Relaxed structures: HgS

The crystal structure of HgS was changed from Cmcm to R3m, rocksalt, Pmmn or Cmc21. The composition was held, and the atoms and the lattice relaxed within each structure's symmetry.

HgS (Fm-3m), started as R3m, unstable to distortion according to a learned potential, relaxed in rev-vdW-DF2 (VASP):
{"group": "Fm-3m", "cell": {"a": 5.533}, "sites": [["Hg", "4a", 0, 0, 0], ["S", "4b", 0, 0, 0.5]]}

HgS (I4/mmm), unstable to distortion according to a learned potential, relaxed in rev-vdW-DF2 (VASP):
{"group": "I4/mmm", "cell": {"a": 3.906, "c": 5.555}, "sites": [["Hg", "2a", 0, 0, 0], ["S", "2b", 0, 0, 0.5]]}

HgS (P63mc), relaxed in rev-vdW-DF2 (VASP):
{"group": "P6_3mc", "cell": {"a": 4.211, "c": 6.886}, "sites": [["Hg", "2b", "1/3", "2/3", 0.9726], ["S", "2b", "1/3", "2/3", 0.3482]]}
